Mg2Ga4SnGeN8 (Amm2)

Mg2Ga4SnGeN8 was built from MgGa2SnN4 (Pmm2; itself made from GaAlN2 by substitution) by replacing 50% of the Sn by Ge in an ordered pattern.

Method
We optimised the atoms and lattice with plane-wave HSE06 in VASP, keeping the symmetry. For comparison we relaxed it with r2SCAN (VASP) and the machine-learned potential PET-OMat-S.

Computing times, on virtual CPUs of a shared Intel Xeon server
Method | k-points | One run
HSE06 (VASP) | 2×2×2 | 5.4 min on 6 CPUs
r2SCAN (VASP) | 5×5×4 | 4.8 min on 2 CPUs
SCAN (VASP) | 5×5×4 | 12 min on 1 CPU
TASK (VASP) | 5×5×4 | 35 min on 1 CPU
DD-RSH-CAM (VASP) | 3×3×2 | 5.1 min on 12 CPUs
PET-OMat-S | n/a | under 1 s on 1 CPU
One run is the wall time to compute the 16-atom cell from scratch, at fixed geometry with those k-points, plus any analysis of its bands, orbitals and charges, which differs between methods. One run of DD-RSH-CAM (VASP) leaves out the run for its permittivity. Semilocal runs correct the energies, forces and stresses of HSE06 (VASP) for a coarse k-mesh, and a single run's time leaves them out.

Optical values are for the mean permittivity over polarisations, from direct transitions, broadened by 0.1 eV or more, and lack excitons, local fields and phonons. They have a k-mesh of their own (8×8×6), which can leave them a few per cent off. For HSE06 they come from its own bands, often on a coarser mesh. The onset of absorption is not the band gap. In tests on known crystals, it was typically 23% too low in PBEsol and 8% too low in r2SCAN, but 9% too high with the hybrid HSE06. The HSE06 k-mesh is coarse, which can put its gap about 0.1 eV off.

Structure
The crystal is orthorhombic (Amm2). Its primitive cell in POSCAR format:
Mg2Ga4SnGeN8
1.0
0 -4.5694 -3.2391
0 -4.5694 3.2391
-6.5375 0 0
N Mg Ga Ge Sn
8 2 4 1 1
Direct
0.8549 0.8899 0
0.3899 0.3549 0
0.3731 0.8731 0.2297
0.8681 0.3681 0.2495
0.8888 0.8844 0.5
0.3844 0.3888 0.5
0.3731 0.8731 0.7703
0.8681 0.3681 0.7505
0.5046 0.0046 0.5
0.0045 0.5045 0.5
0.9988 0.0022 0.2604
0.5022 0.4988 0.2604
0.9988 0.0022 0.7396
0.5022 0.4988 0.7396
0.4925 0.9925 0
0.9963 0.4963 0

Stability
At 0 K, PET-OMat-S finds no imaginary vibration at the zone centre. Its HSE06 energy of mixing from MgGa2SnN4 and MgGa2GeN4 in the Pmm2 structure is +5 meV/atom.

Properties
Property | Method and value
Band gap (eV) | HSE06 gives 2.05, r2SCAN gives 1.13
Formation energy (eV/atom) | HSE06 gives −0.482, r2SCAN gives −0.580, PET-OMat-S gives −0.441
Volume per atom (Å³) | HSE06 gives 12.09, r2SCAN gives 12.17, PET-OMat-S gives 12.54
Onset of strong absorption (10 per μm), in eV | HSE06 gives 4.28, r2SCAN gives 3.39

In HSE06 the gap is nearly direct in this ordered cell; the valence edge is mainly N p.